LiNb2O5 (Pmmn)

This crystal was built from NaV2O5 (Pmn21) by replacing Na by Li, then replacing V by Nb.

Method
We optimised the atoms and lattice with plane-wave PBE+D3(BJ), keeping the symmetry.

Computing times, on virtual CPUs of a shared Intel Xeon (Granite Rapids) server
Method | k-points | One run
PBE+D3(BJ) | 10×8×3 | 2.3 min on 1 CPU
r2SCAN+rVV10 | 10×8×3 | 83 s on 1 CPU
HSEsol | 6×4×2 | 4.5 min on 2 CPUs
One run is the wall time to compute the 16-atom cell from scratch, at fixed geometry with those k-points, plus any analysis of its bands, orbitals and charges, which differs between methods.

The cell's proportions changed by 32% as it relaxed. The density of states is a broadened average over interpolated bands, and can be 20% or more from the value at the Fermi level itself.

Properties
Property | PBE+D3(BJ)
Formation energy (eV/atom) | −2.484
Volume per atom (Å³) | 12.28
Density of states within 0.4 eV of E_F (states/eV per atom) | 0.12

It has no band gap in PBE+D3(BJ), and the states at the Fermi level are mainly Nb d and O p.

Structure
The crystal is orthorhombic (Pmmn). Its primitive cell in fractional coordinates:
a, b, c = 4.062, 3.981, 12.147 Å; α, β, γ = 90°, 90°, 90°
O 0 0.5055 0
O 0.5 0.4945 0.5
O 0.5 0.4968 0.8399
O 0.5 0.4968 0.16
O 0 0.5032 0.66
O 0 0.5032 0.3399
O 0 0.9804 0.8381
O 0 0.9804 0.1618
O 0.5 0.0196 0.6618
O 0.5 0.0196 0.3381
Li 0.5 0.6554 0
Li 0 0.3446 0.5
Nb 0 0.432 0.1612
Nb 0.5 0.568 0.3387
Nb 0 0.432 0.8387
Nb 0.5 0.568 0.6612